Relaxed structures: Ga4Sb3Bi

In Ga4Sb3Bi, one Ga atom in 16 (next to 2 Bi and 2 Sb) was replaced by Si or Zn. All runs used one cell of 32 atoms, in which the atoms and the lattice relaxed.

Ga4Sb3Bi (P-4m2), relaxed in PBE (GPAW):
{"group": "P-4m2", "cell": {"a": 4.487, "c": 12.28}, "sites": [["Bi", "1b", 0.5, 0.5, 0], ["Ga", "2g", 0, 0.5, 0.1305], ["Ga", "2g", 0, 0.5, 0.623], ["Sb", "1c", 0.5, 0.5, 0.5], ["Sb", "2e", 0, 0, 0.2537]]}

Si substituting for Ga (next to 2 Bi and 2 Sb) in Ga4Sb3Bi (P-4m2), 1 in 16, relaxed in PBE (GPAW):
32
Lattice="0 8.9548 0 -8.9961 0 0 4.4981 4.4774 12.3073" pbc="T T T"
Bi -6.747 2.227 0.013
Bi -6.747 6.728 0.013
Ga -4.507 2.269 1.607
Ga 0.008 2.269 1.607
Ga -4.507 6.686 1.607
Ga 0.008 6.686 1.607
Sb -4.47 8.955 3.092
Sb -0.028 8.955 3.092
Sb -4.484 4.477 3.158
Sb -0.014 4.477 3.158
Ga -6.747 4.477 4.637
Ga -6.747 8.955 4.579
Ga -2.249 8.955 4.635
Ga -2.249 4.477 4.7
Sb -6.747 6.729 6.128
Sb -6.747 11.18 6.128
Sb -2.249 6.748 6.195
Sb -2.249 11.162 6.195
Ga -4.527 6.717 7.661
Ga 0.029 6.717 7.661
Ga -4.527 11.193 7.661
Ga 0.029 11.193 7.661
Sb -4.488 4.477 9.169
Sb -0.01 4.477 9.169
Sb -4.534 8.955 9.215
Sb 0.036 8.955 9.215
Ga 2.249 4.477 10.629
Ga -2.249 4.477 10.692
Ga -2.249 8.955 10.748
Si 2.249 8.955 10.705
Bi 2.249 6.721 12.29
Bi 2.249 11.188 12.29

Zn substituting for Ga (next to 2 Bi and 2 Sb) in Ga4Sb3Bi (P-4m2), 1 in 16, relaxed in PBE (GPAW):
32
Lattice="0 8.8705 0 -8.956 0 0 4.478 4.4353 12.4003" pbc="T T T"
Bi -6.717 2.23 0.003
Bi -2.239 2.28 0.008
Bi -6.717 6.64 0.003
Bi -2.239 6.59 0.008
Ga -4.47 2.204 1.612
Ga -0.008 2.204 1.612
Ga -4.47 6.667 1.612
Ga -0.008 6.667 1.612
Sb -4.489 4.435 3.143
Sb 0.011 4.435 3.143
Sb -4.486 8.871 3.17
Sb 0.008 8.871 3.17
Ga -2.239 4.435 4.643
Ga -6.717 4.435 4.684
Ga -6.717 8.871 4.698
Ga -2.239 8.871 4.675
Sb -2.239 2.232 6.191
Sb -2.239 6.639 6.191
Sb 2.239 6.649 6.229
Sb 2.239 11.092 6.229
Ga -4.462 6.666 7.727
Ga -0.016 6.666 7.727
Ga -4.462 11.075 7.727
Ga -0.016 11.075 7.727
Sb -4.478 4.435 9.267
Sb 0 4.435 9.267
Sb -4.485 8.871 9.273
Sb 0.007 8.871 9.273
Ga -2.239 8.871 10.742
Zn 2.239 8.871 10.663
Ga -2.239 4.435 10.793
Ga 2.239 4.435 10.788
